Crystal record: PdSnBi (R-3m)

PdSnBi was built from NiSnBi (R-3m) by replacing Ni by Pd.

How was it computed?
We optimised the atoms and lattice with plane-wave r2SCAN+D3(BJ) in our DFT code, keeping the symmetry. For comparison we relaxed it with the hybrid HSE06+D3(BJ) (our DFT code) and rVV10 (our DFT code).

Computing times, on virtual CPUs of a shared AMD EPYC server
Method | k-points | One run
r2SCAN+D3(BJ) (our DFT code) | 11×11×11 | 2.5 min on 1 CPU
r2SCAN+D3(BJ) (VASP) | 11×11×11 | not given
rVV10 (our DFT code) | 11×11×11 | 68 s on 1 CPU
r2SCAN+rVV10 (our DFT code) | 11×11×11 | 88 s on 2 CPUs
HSE06+D3(BJ) (our DFT code) | 9×9×9 | 40 s on 12 CPUs
One run is the wall time to compute the 6-atom cell from scratch, at fixed geometry with those k-points, plus any analysis of its bands, orbitals and charges, which differs between methods.

HSE06+D3(BJ) (our DFT code): In tests on layered crystals, this functional made a layer's own lattice about 1% too small, and put the layers about 3% too close. HSE06+D3(BJ) tends to make a metal's bands too wide and its moments too large, so a GGA is often nearer to measurement. The density of states is a broadened average over interpolated bands, and can be 20% or more from the value at the Fermi level itself.

Where are the atoms?
data_PdSnBi
_symmetry_space_group_name_H-M 'R-3m'
_symmetry_Int_Tables_number 166
_cell_length_a 4.611
_cell_length_b 4.611
_cell_length_c 23.645
_cell_angle_alpha 90
_cell_angle_beta 90
_cell_angle_gamma 120
loop_
_atom_site_label
_atom_site_fract_x
_atom_site_fract_y
_atom_site_fract_z
Pd1 0 0 0.2421
Sn1 0 0 0.1272
Bi1 0 0 0.3769

What does the calculation predict?
Property | r2SCAN+D3(BJ) | HSE06+D3(BJ) | rVV10
Formation energy (eV/atom) | −0.267 | −0.413 | −0.259
Volume per atom (Å³) | 24.19 | 23.13 | 25.93
Bulk modulus (GPa) | n/a | n/a | 72
Density of states at E_F (states/eV per atom) | 0.44 | 0.38 | 0.54
Shear modulus (GPa) | n/a | n/a | 7
Debye temperature from elasticity (K) | n/a | n/a | 102
Highest phonon at Γ (cm⁻¹) | n/a | n/a | 134

It has no band gap in r2SCAN+D3(BJ). It has none in HSE06+D3(BJ) either.

What is known of its stability?
At 0 K, rVV10 finds no imaginary vibration at the zone centre.